Crystal record: Fe4CdB4Pb (Cmmm)

The starting structure is that of Mn2AlB2 (Cmmm), with Al replaced by equal parts of Cd and Pb and Mn replaced by Fe in one ordered arrangement.

The geometry is from PBE (VASP, 520 eV cutoff) under symmetry constraints. Single-point runs followed with r2SCAN (VASP). Values from the machine-learned potential PET-OMat-S follow a separate relaxation.

Computing times, on virtual CPUs of a shared server
Method | k-points | One run
PBE (VASP) | 12×6×12 | 4.1 min on 8 CPUs
r2SCAN (VASP) | 12×6×12 | 6.1 min on 16 CPUs
PET-OMat-S | n/a | under 1 s on 1 CPU
One run is the wall time to compute the 10-atom cell from scratch, at fixed geometry with those k-points, plus any analysis of its bands, orbitals and charges, which differs between methods.

A machine-learned potential finds that this structure, once disturbed, distorts and gains at least 37 meV per atom. The density of states is a broadened average over interpolated bands, and can be 20% or more from the value at the Fermi level itself. Bulk Fe4CdB4Pb was computed with parallel spins. At its relaxed geometry under PBE, one antiparallel start ends about 45 meV per magnetic atom higher, and no other order was tried.

Property | PBE | PET-OMat-S | r2SCAN
Formation energy (eV/atom) | 0.003 | 0.015 | n/a
Spin moment per atom (μB) | 0.45 | n/a | 0.68
Volume per atom (Å³) | 11.19 | 11.26 | n/a
Density of states at E_F (states/eV per atom) | 0.57 | n/a | 0.61

It has no band gap in PBE, and the states at the Fermi level are mainly Fe d.

At 0 K, PET-OMat-S finds almost no stiffness against one strain.

The crystal is orthorhombic (Cmmm). Its primitive cell in extended XYZ format, in Å:
10
Lattice="2.9606 0 0 0 0 5.7576 1.4803 -6.5626 0" pbc="T T T"
B 2.961 -2.783 0
B 1.48 -3.78 0
B 2.961 -2.826 2.879
B 1.48 -3.736 2.879
Fe 1.48 -2.21 1.428
Fe 2.961 -4.353 1.428
Fe 1.48 -2.21 4.329
Fe 2.961 -4.353 4.329
Cd 0 0 0
Pb 0 0 2.879